Relaxed structures: MgCdZn2S4

In MgCdZn2S4, a fraction x of the S atoms was replaced by Se. Every composition used one cell of 16 atoms with 8 of these sites, and the atoms and the lattice relaxed.

MgCdZn2S4 (Cm), relaxed in PBEsol (VASP):
{"group": "Cm", "cell": {"a": 6.783, "b": 3.918, "c": 13.078, "beta": 99.95}, "sites": [["Cd", "2a", 0.0822, 0.5, 0.7467], ["Mg", "2a", 0.4168, 0, 0.2502], ["S", "2a", 0.017, 0.5, 0.5513], ["S", "2a", 0.1051, 0, 0.3156], ["S", "2a", 0.3535, 0, 0.06], ["S", "2a", 0.4417, 0.5, 0.8253], ["Zn", "2a", 0.0018, 0, 0.0049], ["Zn", "2a", 0.1651, 0, 0.4957]]}

MgCdZn2SeS3 (Cm), relaxed in PBEsol (VASP):
{"group": "Cm", "cell": {"a": 26.268, "b": 3.959, "c": 6.851, "beta": 95.0}, "sites": [["Cd", "2a", 0.1281, 0.5, 0.2008], ["Cd", "2a", 0.1282, 0, 0.7187], ["Mg", "2a", 0.3751, 0.5, 0.301], ["Mg", "2a", 0.3779, 0, 0.7828], ["S", "2a", 0.0872, 0, 0.0318], ["S", "2a", 0.224, 0, 0.7407], ["S", "2a", 0.2245, 0.5, 0.2413], ["S", "2a", 0.3413, 0, 0.447], ["S", "2a", 0.469, 0.5, 0.3226], ["S", "2a", 0.4714, 0, 0.8253], ["Se", "2a", 0.087, 0.5, 0.527], ["Se", "2a", 0.3421, 0.5, 0.9467], ["Zn", "2a", 0.2497, 0.5, 0.9154], ["Zn", "2a", 0.2518, 0, 0.4173], ["Zn", "2a", 0.4947, 0, 0.4979], ["Zn", "2a", 0.4983, 0.5, 0.0005]]}

MgCdZn2Se2S2 (Cm), relaxed in PBEsol (VASP):
{"group": "Cm", "cell": {"a": 26.494, "b": 4.015, "c": 6.952, "beta": 94.99}, "sites": [["Cd", "2a", 0.3719, 0, 0.7996], ["Cd", "2a", 0.3751, 0.5, 0.2816], ["Mg", "2a", 0.1222, 0, 0.7181], ["Mg", "2a", 0.128, 0.5, 0.1995], ["S", "2a", 0.0294, 0, 0.6789], ["S", "2a", 0.1582, 0, 0.0502], ["S", "2a", 0.2762, 0, 0.7611], ["S", "2a", 0.4114, 0.5, 0.9645], ["Se", "2a", 0.0302, 0.5, 0.1732], ["Se", "2a", 0.1577, 0.5, 0.5558], ["Se", "2a", 0.2758, 0.5, 0.2578], ["Se", "2a", 0.413, 0, 0.4757], ["Zn", "2a", 0.0049, 0.5, 0.5098], ["Zn", "2a", 0.2464, 0, 0.0722], ["Zn", "2a", 0.2499, 0.5, 0.5947], ["Zn", "2a", 0.4994, 0.5, 0.9906]]}

MgCdZn2Se3S (Cm), relaxed in PBEsol (VASP):
{"group": "Cm", "cell": {"a": 26.756, "b": 4.071, "c": 7.047, "beta": 95.04}, "sites": [["Cd", "2a", 0.375, 0.5, 0.3005], ["Cd", "2a", 0.3751, 0, 0.783], ["Mg", "2a", 0.1254, 0, 0.7187], ["Mg", "2a", 0.128, 0.5, 0.2], ["S", "2a", 0.1581, 0, 0.053], ["S", "2a", 0.4115, 0, 0.4683], ["Se", "2a", 0.0287, 0, 0.6745], ["Se", "2a", 0.0311, 0.5, 0.1779], ["Se", "2a", 0.157, 0.5, 0.5529], ["Se", "2a", 0.276, 0.5, 0.2582], ["Se", "2a", 0.2766, 0, 0.7591], ["Se", "2a", 0.4118, 0.5, 0.9728], ["Zn", "2a", 0.0026, 0, 0.0013], ["Zn", "2a", 0.2459, 0, 0.0813], ["Zn", "2a", 0.248, 0.5, 0.5831], ["Zn", "2a", 0.4989, 0, 0.4986]]}

MgCdZn2Se4 (Cm), relaxed in PBEsol (VASP):
{"group": "Cm", "cell": {"a": 7.118, "b": 4.112, "c": 13.737, "beta": 99.93}, "sites": [["Cd", "2a", 0.0823, 0.5, 0.747], ["Mg", "2a", 0.4165, 0, 0.2499], ["Se", "2a", 0.0181, 0.5, 0.5527], ["Se", "2a", 0.1051, 0, 0.3163], ["Se", "2a", 0.3528, 0, 0.0592], ["Se", "2a", 0.4413, 0.5, 0.8238], ["Zn", "2a", 0.0009, 0, 0.0038], ["Zn", "2a", 0.1662, 0, 0.4969]]}
